Relaxed structures: ZrNi2Al5

In ZrNi2Al5, one Zr atom in 4 was replaced by Sc or Hf. All runs used one cell of 32 atoms, in which the atoms and the lattice relaxed.

ZrNi2Al5 (C2/m), relaxed in r2SCAN (VASP):
{"group": "C2/m", "cell": {"a": 5.649, "b": 5.648, "c": 7.768, "beta": 111.31}, "sites": [["Al", "2b", 0, 0.5, 0], ["Al", "8j", 0.1016, 0.25, 0.7033], ["Ni", "4i", 0.2398, 0, 0.4794], ["Zr", "2a", 0, 0, 0]]}

ZrNi2Al5 (C2/m), relaxed in PBEsol (VASP):
{"group": "C2/m", "cell": {"a": 5.641, "b": 5.64, "c": 7.761, "beta": 111.29}, "sites": [["Al", "2b", 0, 0.5, 0], ["Al", "8j", 0.1019, 0.25, 0.7041], ["Ni", "4i", 0.24, 0, 0.4797], ["Zr", "2a", 0, 0, 0]]}

Sc substituting for Zr in ZrNi2Al5 (C2/m), 1 in 4, relaxed in r2SCAN (VASP):
{"group": "C2/m", "cell": {"a": 11.29, "b": 11.29, "c": 7.781, "beta": 111.25}, "sites": [["Al", "4g", 0, 0.2495, 0], ["Al", "4i", 0.2495, 0, 0.0002], ["Al", "8j", 0.0508, 0.375, 0.7035], ["Al", "8j", 0.0509, 0.125, 0.7036], ["Al", "8j", 0.1991, 0.3751, 0.2963], ["Al", "8j", 0.1992, 0.125, 0.2968], ["Ni", "4i", 0.1197, 0, 0.4795], ["Ni", "4i", 0.12, 0.5, 0.4794], ["Ni", "8j", 0.1301, 0.2498, 0.5206], ["Sc", "2a", 0, 0, 0], ["Zr", "2b", 0, 0.5, 0], ["Zr", "4e", 0.25, 0.25, 0]]}

Sc substituting for Zr in ZrNi2Al5 (C2/m), 1 in 4, relaxed in PBEsol (VASP):
{"group": "C2/m", "cell": {"a": 11.275, "b": 11.274, "c": 7.774, "beta": 111.24}, "sites": [["Al", "4g", 0, 0.2494, 0], ["Al", "4i", 0.2494, 0, 0.0002], ["Al", "8j", 0.0509, 0.375, 0.7041], ["Al", "8j", 0.051, 0.1249, 0.7043], ["Al", "8j", 0.1989, 0.3751, 0.2956], ["Al", "8j", 0.199, 0.1249, 0.2961], ["Ni", "4i", 0.1198, 0, 0.4799], ["Ni", "4i", 0.1201, 0.5, 0.4798], ["Ni", "8j", 0.1301, 0.2499, 0.5203], ["Sc", "2a", 0, 0, 0], ["Zr", "2b", 0, 0.5, 0], ["Zr", "4e", 0.25, 0.25, 0]]}

Hf substituting for Zr in ZrNi2Al5 (C2/m), 1 in 4, relaxed in r2SCAN (VASP):
{"group": "C2/m", "cell": {"a": 11.286, "b": 11.284, "c": 7.758, "beta": 111.32}, "sites": [["Al", "4g", 0, 0.2494, 0], ["Al", "4i", 0.2494, 0, 0.0003], ["Al", "8j", 0.0506, 0.1248, 0.7043], ["Al", "8j", 0.0508, 0.375, 0.7033], ["Al", "8j", 0.1988, 0.1247, 0.2962], ["Al", "8j", 0.199, 0.3748, 0.2962], ["Hf", "2a", 0, 0, 0], ["Ni", "4i", 0.1199, 0, 0.4806], ["Ni", "4i", 0.1203, 0.5, 0.4795], ["Ni", "8j", 0.1301, 0.2497, 0.5207], ["Zr", "2b", 0, 0.5, 0], ["Zr", "4e", 0.25, 0.25, 0]]}

Hf substituting for Zr in ZrNi2Al5 (C2/m), 1 in 4, relaxed in PBEsol (VASP):
{"group": "C2/m", "cell": {"a": 11.275, "b": 11.272, "c": 7.753, "beta": 111.31}, "sites": [["Al", "4g", 0, 0.2495, 0], ["Al", "4i", 0.2495, 0, 0.0002], ["Al", "8j", 0.0508, 0.1248, 0.7049], ["Al", "8j", 0.051, 0.375, 0.704], ["Al", "8j", 0.1987, 0.1247, 0.2956], ["Al", "8j", 0.1989, 0.3748, 0.2955], ["Hf", "2a", 0, 0, 0], ["Ni", "4i", 0.12, 0, 0.481], ["Ni", "4i", 0.1204, 0.5, 0.4798], ["Ni", "8j", 0.13, 0.2497, 0.5203], ["Zr", "2b", 0, 0.5, 0], ["Zr", "4e", 0.25, 0.25, 0]]}
